Relaxed structures: Sc2Rh4TlAl

In Sc2Rh4TlAl, every Tl atom was replaced by Zn, Ga, Cd or Pb. Each began in the structure of Sc2Rh4TlAl, and the atoms and the lattice relaxed within its symmetry.

Sc2Rh4TlAl (P4/mmm), relaxed in vdW-DF3-opt1 (Quantum ESPRESSO):
{"group": "P4/mmm", "cell": {"a": 4.417, "c": 6.415}, "sites": [["Al", "1c", 0.5, 0.5, 0], ["Rh", "4i", 0, 0.5, 0.2334], ["Sc", "1a", 0, 0, 0], ["Sc", "1d", 0.5, 0.5, 0.5], ["Tl", "1b", 0, 0, 0.5]]}

Sc2Rh4TlAl (P4/mmm), relaxed in HSEsol (our DFT code):
{"group": "P4/mmm", "cell": {"a": 4.401, "c": 6.314}, "sites": [["Al", "1c", 0.5, 0.5, 0], ["Rh", "4i", 0, 0.5, 0.235], ["Sc", "1a", 0, 0, 0], ["Sc", "1d", 0.5, 0.5, 0.5], ["Tl", "1b", 0, 0, 0.5]]}

Sc2Rh4TlAl (P4/mmm), relaxed in rev-vdW-DF2 (CP2K):
{"group": "P4/mmm", "cell": {"a": 4.449, "c": 6.473}, "sites": [["Al", "1c", 0.5, 0.5, 0], ["Rh", "4i", 0, 0.5, 0.2325], ["Sc", "1a", 0, 0, 0], ["Sc", "1d", 0.5, 0.5, 0.5], ["Tl", "1b", 0, 0, 0.5]]}

Sc2Rh4ZnAl (P4/mmm), relaxed in PBEsol (our DFT code):
{"group": "P4/mmm", "cell": {"a": 4.346, "c": 6.158}, "sites": [["Al", "1c", 0.5, 0.5, 0], ["Rh", "4i", 0, 0.5, 0.2464], ["Sc", "1a", 0, 0, 0], ["Sc", "1d", 0.5, 0.5, 0.5], ["Zn", "1b", 0, 0, 0.5]]}

Sc2Rh4ZnAl (P4/mmm), relaxed in vdW-DF3-opt1 (Quantum ESPRESSO):
{"group": "P4/mmm", "cell": {"a": 4.355, "c": 6.173}, "sites": [["Al", "1c", 0.5, 0.5, 0], ["Rh", "4i", 0, 0.5, 0.2462], ["Sc", "1a", 0, 0, 0], ["Sc", "1d", 0.5, 0.5, 0.5], ["Zn", "1b", 0, 0, 0.5]]}

Sc2Rh4ZnAl (P4/mmm), relaxed in HSE06 (our DFT code):
{"group": "P4/mmm", "cell": {"a": 4.372, "c": 6.176}, "sites": [["Al", "1c", 0.5, 0.5, 0], ["Rh", "4i", 0, 0.5, 0.2449], ["Sc", "1a", 0, 0, 0], ["Sc", "1d", 0.5, 0.5, 0.5], ["Zn", "1b", 0, 0, 0.5]]}

Sc2Rh4ZnAl (P4/mmm), relaxed in rev-vdW-DF2 (CP2K):
{"group": "P4/mmm", "cell": {"a": 4.386, "c": 6.217}, "sites": [["Al", "1c", 0.5, 0.5, 0], ["Rh", "4i", 0, 0.5, 0.2461], ["Sc", "1a", 0, 0, 0], ["Sc", "1d", 0.5, 0.5, 0.5], ["Zn", "1b", 0, 0, 0.5]]}

Sc2Rh4GaAl (P4/mmm), relaxed in PBEsol (our DFT code):
{"group": "P4/mmm", "cell": {"a": 4.348, "c": 6.153}, "sites": [["Al", "1c", 0.5, 0.5, 0], ["Ga", "1b", 0, 0, 0.5], ["Rh", "4i", 0, 0.5, 0.2484], ["Sc", "1a", 0, 0, 0], ["Sc", "1d", 0.5, 0.5, 0.5]]}

Sc2Rh4GaAl (P4/mmm), relaxed in vdW-DF3-opt1 (Quantum ESPRESSO):
{"group": "P4/mmm", "cell": {"a": 4.359, "c": 6.168}, "sites": [["Al", "1c", 0.5, 0.5, 0], ["Ga", "1b", 0, 0, 0.5], ["Rh", "4i", 0, 0.5, 0.2482], ["Sc", "1a", 0, 0, 0], ["Sc", "1d", 0.5, 0.5, 0.5]]}

Sc2Rh4GaAl (P4/mmm), relaxed in HSE06 (our DFT code):
{"group": "P4/mmm", "cell": {"a": 4.366, "c": 6.171}, "sites": [["Al", "1c", 0.5, 0.5, 0], ["Ga", "1b", 0, 0, 0.5], ["Rh", "4i", 0, 0.5, 0.248], ["Sc", "1a", 0, 0, 0], ["Sc", "1d", 0.5, 0.5, 0.5]]}

Sc2Rh4GaAl (P4/mmm), relaxed in rev-vdW-DF2 (CP2K):
{"group": "P4/mmm", "cell": {"a": 4.387, "c": 6.208}, "sites": [["Al", "1c", 0.5, 0.5, 0], ["Ga", "1b", 0, 0, 0.5], ["Rh", "4i", 0, 0.5, 0.2481], ["Sc", "1a", 0, 0, 0], ["Sc", "1d", 0.5, 0.5, 0.5]]}

Sc2Rh4CdAl (P4/mmm), relaxed in PBEsol (our DFT code):
{"group": "P4/mmm", "cell": {"a": 4.398, "c": 6.308}, "sites": [["Al", "1c", 0.5, 0.5, 0], ["Cd", "1b", 0, 0, 0.5], ["Rh", "4i", 0, 0.5, 0.2359], ["Sc", "1a", 0, 0, 0], ["Sc", "1d", 0.5, 0.5, 0.5]]}

Sc2Rh4CdAl (P4/mmm), relaxed in vdW-DF3-opt1 (Quantum ESPRESSO):
{"group": "P4/mmm", "cell": {"a": 4.407, "c": 6.33}, "sites": [["Al", "1c", 0.5, 0.5, 0], ["Cd", "1b", 0, 0, 0.5], ["Rh", "4i", 0, 0.5, 0.2355], ["Sc", "1a", 0, 0, 0], ["Sc", "1d", 0.5, 0.5, 0.5]]}

Sc2Rh4CdAl (P4/mmm), relaxed in HSE06 (our DFT code):
{"group": "P4/mmm", "cell": {"a": 4.425, "c": 6.323}, "sites": [["Al", "1c", 0.5, 0.5, 0], ["Cd", "1b", 0, 0, 0.5], ["Rh", "4i", 0, 0.5, 0.2352], ["Sc", "1a", 0, 0, 0], ["Sc", "1d", 0.5, 0.5, 0.5]]}

Sc2Rh4CdAl (P4/mmm), relaxed in rev-vdW-DF2 (CP2K):
{"group": "P4/mmm", "cell": {"a": 4.442, "c": 6.383}, "sites": [["Al", "1c", 0.5, 0.5, 0], ["Cd", "1b", 0, 0, 0.5], ["Rh", "4i", 0, 0.5, 0.2348], ["Sc", "1a", 0, 0, 0], ["Sc", "1d", 0.5, 0.5, 0.5]]}

Sc2Rh4PbAl (P4/mmm), relaxed in PBEsol (our DFT code):
{"group": "P4/mmm", "cell": {"a": 4.329, "c": 6.694}, "sites": [["Al", "1c", 0.5, 0.5, 0], ["Pb", "1b", 0, 0, 0.5], ["Rh", "4i", 0, 0.5, 0.2314], ["Sc", "1a", 0, 0, 0], ["Sc", "1d", 0.5, 0.5, 0.5]]}

Sc2Rh4PbAl (P4/mmm), relaxed in vdW-DF3-opt1 (Quantum ESPRESSO):
{"group": "P4/mmm", "cell": {"a": 4.337, "c": 6.721}, "sites": [["Al", "1c", 0.5, 0.5, 0], ["Pb", "1b", 0, 0, 0.5], ["Rh", "4i", 0, 0.5, 0.2311], ["Sc", "1a", 0, 0, 0], ["Sc", "1d", 0.5, 0.5, 0.5]]}

Sc2Rh4PbAl (P4/mmm), relaxed in HSEsol (our DFT code):
{"group": "P4/mmm", "cell": {"a": 4.316, "c": 6.632}, "sites": [["Al", "1c", 0.5, 0.5, 0], ["Pb", "1b", 0, 0, 0.5], ["Rh", "4i", 0, 0.5, 0.2327], ["Sc", "1a", 0, 0, 0], ["Sc", "1d", 0.5, 0.5, 0.5]]}

Sc2Rh4PbAl (P4/mmm), relaxed in HSE06 (our DFT code):
{"group": "P4/mmm", "cell": {"a": 4.352, "c": 6.688}, "sites": [["Al", "1c", 0.5, 0.5, 0], ["Pb", "1b", 0, 0, 0.5], ["Rh", "4i", 0, 0.5, 0.2324], ["Sc", "1a", 0, 0, 0], ["Sc", "1d", 0.5, 0.5, 0.5]]}

Sc2Rh4PbAl (P4/mmm), relaxed in rev-vdW-DF2 (CP2K):
{"group": "P4/mmm", "cell": {"a": 4.374, "c": 6.789}, "sites": [["Al", "1c", 0.5, 0.5, 0], ["Pb", "1b", 0, 0, 0.5], ["Rh", "4i", 0, 0.5, 0.2289], ["Sc", "1a", 0, 0, 0], ["Sc", "1d", 0.5, 0.5, 0.5]]}

Sc2Rh4CdAl (P4/mmm), held on the lattice of Sc2Rh4TlAl, relaxed in r2SCAN (our DFT code):
{"group": "P4/mmm", "cell": {"a": 4.437, "c": 6.413}, "sites": [["Al", "1c", 0.5, 0.5, 0], ["Cd", "1b", 0, 0, 0.5], ["Rh", "4i", 0, 0.5, 0.2351], ["Sc", "1a", 0, 0, 0], ["Sc", "1d", 0.5, 0.5, 0.5]]}

Sc2Rh4CdAl (P4/mmm), held on the lattice of Sc2Rh4TlAl, relaxed in PBEsol (our DFT code):
{"group": "P4/mmm", "cell": {"a": 4.41, "c": 6.383}, "sites": [["Al", "1c", 0.5, 0.5, 0], ["Cd", "1b", 0, 0, 0.5], ["Rh", "4i", 0, 0.5, 0.2354], ["Sc", "1a", 0, 0, 0], ["Sc", "1d", 0.5, 0.5, 0.5]]}

Sc2Rh4CdAl (P4/mmm), held on the lattice of Sc2Rh4TlAl, relaxed in vdW-DF3-opt1 (Quantum ESPRESSO):
{"group": "P4/mmm", "cell": {"a": 4.418, "c": 6.414}, "sites": [["Al", "1c", 0.5, 0.5, 0], ["Cd", "1b", 0, 0, 0.5], ["Rh", "4i", 0, 0.5, 0.2348], ["Sc", "1a", 0, 0, 0], ["Sc", "1d", 0.5, 0.5, 0.5]]}

Sc2Rh4CdAl (P4/mmm), held on the lattice of Sc2Rh4TlAl, relaxed in HSE06 (our DFT code):
{"group": "P4/mmm", "cell": {"a": 4.438, "c": 6.369}, "sites": [["Al", "1c", 0.5, 0.5, 0], ["Cd", "1b", 0, 0, 0.5], ["Rh", "4i", 0, 0.5, 0.2348], ["Sc", "1a", 0, 0, 0], ["Sc", "1d", 0.5, 0.5, 0.5]]}

Sc2Rh4CdAl (P4/mmm), held on the lattice of Sc2Rh4TlAl, relaxed in rev-vdW-DF2 (CP2K):
{"group": "P4/mmm", "cell": {"a": 4.449, "c": 6.471}, "sites": [["Al", "1c", 0.5, 0.5, 0], ["Cd", "1b", 0, 0, 0.5], ["Rh", "4i", 0, 0.5, 0.2341], ["Sc", "1a", 0, 0, 0], ["Sc", "1d", 0.5, 0.5, 0.5]]}
